Relaxed structures: Si4GeC3

One point defect at a time was put into Si4GeC3: Si vacancy; Si-on-C antisite; Ge vacancy. The perfect cell has 32 atoms. Its lattice was held, and the atoms relaxed.

A neutral Si vacancy in Si4GeC3 (P-43m), 32-atom cell, relaxed in r2SCAN (VASP):
{"group": "R3m", "cell": {"a": 13.179, "c": 8.071}, "sites": [["C", "9b", 0.0847, 0.1694, 0.4286], ["C", "9b", 0.1612, 0.0806, 0.0881], ["C", "18c", 0.0021, 0.2476, 0.7555], ["Ge", "3a", 0, 0, 0.5361], ["Ge", "9b", 0.1672, 0.3345, 0.0897], ["Si", "9b", 0.0754, 0.1508, 0.1853], ["Si", "9b", 0.1671, 0.3341, 0.8121], ["Si", "9b", 0.1881, 0.0941, 0.8503], ["Si", "18c", 0.019, 0.2599, 0.5152]]}

A neutral Si-on-C antisite in Si4GeC3 (P-43m), 32-atom cell, relaxed in r2SCAN (VASP):
{"group": "I-42m", "cell": {"a": 9.319, "c": 9.319}, "sites": [["C", "2a", 0, 0, 0], ["C", "4c", 0, 0.5, 0], ["C", "16j", 0.0008, 0.2567, 0.2403], ["Ge", "8i", 0.2473, 0.2473, 0.5017], ["Si", "2b", 0, 0, 0.5], ["Si", "8i", 0.1148, 0.1148, 0.8688], ["Si", "8i", 0.1281, 0.1281, 0.3372], ["Si", "16j", 0.1084, 0.3856, 0.6334]]}

A neutral Si-on-C antisite in Si4GeC3 (P-43m), 32-atom cell, relaxed in PBE (VASP):
{"group": "I-42m", "cell": {"a": 9.371, "c": 9.371}, "sites": [["C", "2a", 0, 0, 0], ["C", "4c", 0, 0.5, 0], ["C", "16j", 0.0006, 0.2568, 0.2399], ["Ge", "8i", 0.2467, 0.2467, 0.502], ["Si", "2b", 0, 0, 0.5], ["Si", "8i", 0.1144, 0.1144, 0.8681], ["Si", "8i", 0.1277, 0.1277, 0.3352], ["Si", "16j", 0.1076, 0.3861, 0.6339]]}

A neutral Ge vacancy in Si4GeC3 (P-43m), 32-atom cell, relaxed in r2SCAN (VASP):
{"group": "I-43m", "cell": {"a": 9.319}, "sites": [["C", "24g", 0.002, 0.246, 0.754], ["Ge", "6b", 0, 0, 0.5], ["Si", "8c", 0.1306, 0.1306, 0.1306], ["Si", "24g", 0.138, 0.3609, 0.3609]]}
